Relaxed structures: LiFe2ZnAs2

A uniaxial stress strained LiFe2ZnAs2 along [001]. Positive strain is tensile. The atoms and the rest of the lattice relaxed, so that the only stress is the imposed one.

LiFe2ZnAs2 (P4mm), -1% uniaxial strain along [001], relaxed in PBE:
{"group": "P4mm", "cell": {"a": 3.89, "c": 5.661}, "sites": [["As", "1a", 0, 0, 0.7328], ["As", "1b", 0.5, 0.5, 0.2631], ["Fe", "2c", 0, 0.5, 0.502], ["Li", "1a", 0, 0, 0.1818], ["Zn", "1b", 0.5, 0.5, 0.8183]]}

LiFe2ZnAs2 (P4mm), +1% uniaxial strain along [001], relaxed in PBE:
{"group": "P4mm", "cell": {"a": 3.871, "c": 5.776}, "sites": [["As", "1a", 0, 0, 0.7318], ["As", "1b", 0.5, 0.5, 0.2647], ["Fe", "2c", 0, 0.5, 0.5021], ["Li", "1a", 0, 0, 0.1793], ["Zn", "1b", 0.5, 0.5, 0.8201]]}

LiFe2ZnAs2 (P4mm), +2% uniaxial strain along [001], relaxed in PBE:
{"group": "P4mm", "cell": {"a": 3.862, "c": 5.833}, "sites": [["As", "1a", 0, 0, 0.7314], ["As", "1b", 0.5, 0.5, 0.2655], ["Fe", "2c", 0, 0.5, 0.5021], ["Li", "1a", 0, 0, 0.1782], ["Zn", "1b", 0.5, 0.5, 0.8207]]}

LiFe2ZnAs2 (P4mm), +2% uniaxial strain along [001], other dimensions held, relaxed in PBE:
{"group": "P4mm", "cell": {"a": 3.88, "c": 5.833}, "sites": [["As", "1a", 0, 0, 0.7302], ["As", "1b", 0.5, 0.5, 0.2665], ["Fe", "2c", 0, 0.5, 0.5023], ["Li", "1a", 0, 0, 0.1785], ["Zn", "1b", 0.5, 0.5, 0.8202]]}
